Relaxed structures: Nb2W3

Films of Nb2W3 with (110) faces were cut to different thicknesses. Each has the bulk's composition, and bare surfaces. Indices refer to the conventional cell of the ordered crystal (C2/m). On the cubic axes of the simpler crystal in which Nb and W aren't told apart, (110) is of the type {321}. The in-plane lattice was held at the bulk's, and all atoms relaxed.

Nb2W3 (C2/m), relaxed in PBEsol (Quantum ESPRESSO):
{"group": "C2/m", "cell": {"a": 13.189, "b": 4.513, "c": 2.759, "beta": 98.02}, "sites": [["Nb", "4i", 0.1985, 0, 0.8005], ["W", "2a", 0, 0, 0], ["W", "4i", 0.0972, 0.5, 0.4005]]}

The (110) surface of Nb2W3 (C2/m), 4.3 Å film, relaxed in PBEsol (Quantum ESPRESSO):
5
Lattice="2.7588 0 0 -0.9206 6.9088 0 0 0 16.4381" pbc="T T F"
W 0.778 6.48 6.825
Nb 1.812 3.916 7.306
W 0 1.474 8.219
Nb 0.026 5.942 9.132
W 1.06 3.377 9.613

The (110) surface of Nb2W3 (C2/m), 8.5 Å film, relaxed in PBEsol (Quantum ESPRESSO):
10
Lattice="2.7588 0 0 -0.9206 6.9088 0 0 0 20.7061" pbc="T T F"
W 0.845 6.443 6.737
Nb 1.778 3.902 7.335
W -0.005 1.479 8.241
Nb 0.001 5.921 9.078
W 0.923 3.404 9.895
W 1.836 1.02 10.811
Nb 1.837 5.411 11.628
W 0.005 2.944 12.465
Nb 0.98 0.521 13.371
W 0.993 4.889 13.969

The (110) surface of Nb2W3 (C2/m), 12.8 Å film, relaxed in PBEsol (Quantum ESPRESSO):
15
Lattice="2.7588 0 0 -0.9206 6.9088 0 0 0 24.9741" pbc="T T F"
W 0.833 6.436 6.737
Nb 1.774 3.903 7.337
W -0.015 1.482 8.228
Nb -0.005 5.915 9.084
W 0.92 3.41 9.91
W 1.83 1.017 10.777
Nb 1.847 5.392 11.644
W 0 2.949 12.487
Nb 0.912 0.506 13.33
W 0.929 4.881 14.197
W 1.839 2.488 15.064
Nb -0.916 6.891 15.89
W 0.015 4.416 16.746
Nb 0.985 1.995 17.638
W 1.005 6.37 18.237
